Relaxed structures: Au2Pb

One point defect at a time was put into Au2Pb: Au vacancy; Pb vacancy. The perfect cell has 24 atoms. Its lattice was held, and the atoms relaxed.

Au2Pb (Fd-3m), relaxed in r2SCAN+rVV10 (VASP):
{"group": "Fd-3m", "origin": 2, "cell": {"a": 8.004}, "sites": [["Au", "16d", 0, 0, 0.5], ["Pb", "8a", 0.125, 0.125, 0.125]]}

A neutral Au vacancy in Au2Pb (Fd-3m), 24-atom cell, relaxed in r2SCAN (VASP):
{"group": "R-3m", "cell": {"a": 11.377, "c": 13.934}, "sites": [["Au", "9e", 0, 0.5, 0], ["Au", "18g", 0, 0.2499, 0.5], ["Au", "18h", 0.0819, 0.1639, 0.1636], ["Pb", "6c", 0, 0, 0.3692], ["Pb", "18h", 0.0085, 0.5042, 0.6267]]}

A neutral Au vacancy in Au2Pb (Fd-3m), 24-atom cell, relaxed in PBEsol (Quantum ESPRESSO):
{"group": "R-3m", "cell": {"a": 11.237, "c": 13.762}, "sites": [["Au", "9e", 0, 0.5, 0], ["Au", "18g", 0, 0.2513, 0.5], ["Au", "18h", 0.0819, 0.1637, 0.1615], ["Pb", "6c", 0, 0, 0.3725], ["Pb", "18h", 0.0049, 0.5025, 0.6259]]}

A neutral Pb vacancy in Au2Pb (Fd-3m), 24-atom cell, relaxed in r2SCAN (VASP):
{"group": "P-43m", "cell": {"a": 8.045}, "sites": [["Au", "4e", 0.3778, 0.3778, 0.3778], ["Au", "12i", 0.1301, 0.1301, 0.3812], ["Pb", "3c", 0, 0.5, 0.5], ["Pb", "4e", 0.2119, 0.2119, 0.7881]]}

A neutral Pb vacancy in Au2Pb (Fd-3m), 24-atom cell, relaxed in PBEsol (Quantum ESPRESSO):
{"group": "P-43m", "cell": {"a": 7.946}, "sites": [["Au", "4e", 0.3772, 0.3772, 0.3772], ["Au", "12i", 0.1291, 0.1291, 0.3801], ["Pb", "3c", 0, 0.5, 0.5], ["Pb", "4e", 0.2167, 0.2167, 0.7833]]}

A neutral Pb vacancy in Au2Pb (Fd-3m), 24-atom cell, relaxed in r2SCAN+rVV10 (VASP):
{"group": "P-43m", "cell": {"a": 8.004}, "sites": [["Au", "4e", 0.3775, 0.3775, 0.3775], ["Au", "12i", 0.1296, 0.1296, 0.3806], ["Pb", "3c", 0, 0.5, 0.5], ["Pb", "4e", 0.2134, 0.2134, 0.7866]]}

A neutral Pb vacancy in Au2Pb (Fd-3m), 24-atom cell, relaxed in PBE (CP2K):
{"group": "P-43m", "cell": {"a": 8.122}, "sites": [["Au", "4e", 0.3778, 0.3778, 0.3778], ["Au", "12i", 0.1302, 0.1302, 0.3814], ["Pb", "3c", 0, 0.5, 0.5], ["Pb", "4e", 0.2122, 0.2122, 0.7878]]}
